Orthorhombic Mg5HgO6 from first principles

Mg5HgO6 was modelled from Mg5ZnO6 (Amm2; itself made from MgO by substitution) by replacing Zn by Hg.

How was it computed?
Structure relaxed by r2SCAN in the program VASP. Also run on that structure: the hybrid HSE06 (VASP). Relaxed separately: PBEsol (VASP).

Computing times, on virtual CPUs of a shared Intel Xeon server
Method | k-points | One run
r2SCAN (VASP) | 7×6×7 | 4 min on 4 CPUs
PBEsol (VASP) | 7×6×7 | 2.8 min on 1 CPU
TPSS (VASP) | 7×6×7 | 8.7 min on 2 CPUs
MVS (VASP) | 7×6×7 | 5 min on 2 CPUs
r2SCAN50 (VASP) | 4×3×4 | 7.8 min on 16 CPUs
HSE06 (VASP) | 4×3×4 | 5.9 min on 16 CPUs
One run is the wall time to compute the 12-atom cell from scratch, at fixed geometry with those k-points, plus any analysis of its bands, orbitals and charges, which differs between methods.

Spin-orbit coupling is left out of the properties listed below, though the crystal holds Hg.

Where are the atoms?
The crystal is orthorhombic (Amm2). Its primitive cell in POSCAR format:
Mg5HgO6
1.0
0 -3.5349 0
4.3238 0 0
0 1.7675 9.4719
O Mg Hg
6 5 1
Direct
0.1273 0.5 0.2546
0.5547 0 0.1094
0.779 0.5 0.5579
0.2277 0 0.4554
0.4275 0.5 0.855
0.8866 0 0.7731
0.1199 0 0.2399
0.779 0 0.5581
0.2297 0.5 0.4594
0.437 0 0.874
0.8828 0.5 0.7656
0.5488 0.5 0.0977

Mg has 5 O at 1.94 to 2.23 Å; Hg has 5 O at 2.16 to 2.31 Å.

What does the calculation predict?
Property | r2SCAN | HSE06 | PBEsol
Band gap (eV) | 0.56 | 1.43 | 0.16
Formation energy (eV/atom) | −2.434 | n/a | −2.266
Volume per atom (Å³) | 12.06 | n/a | 12.12
Harmonic-mean electron mass (m_e) | 0.363 | n/a | n/a
Harmonic-mean hole mass (m_e) | 1.73 | n/a | n/a

In r2SCAN the gap is indirect; the valence edge is mainly O p and Hg d; the conduction edge is mainly Hg s, O p and O s. r2SCAN50 typically makes a semiconductor's gap 2.2 eV too wide. The hybrid r2SCAN50 in the program VASP disagrees on the band gap, giving 4.37 eV.

What is known of its stability?
At 0 K, r2SCAN finds a vibration that is very soft or unstable.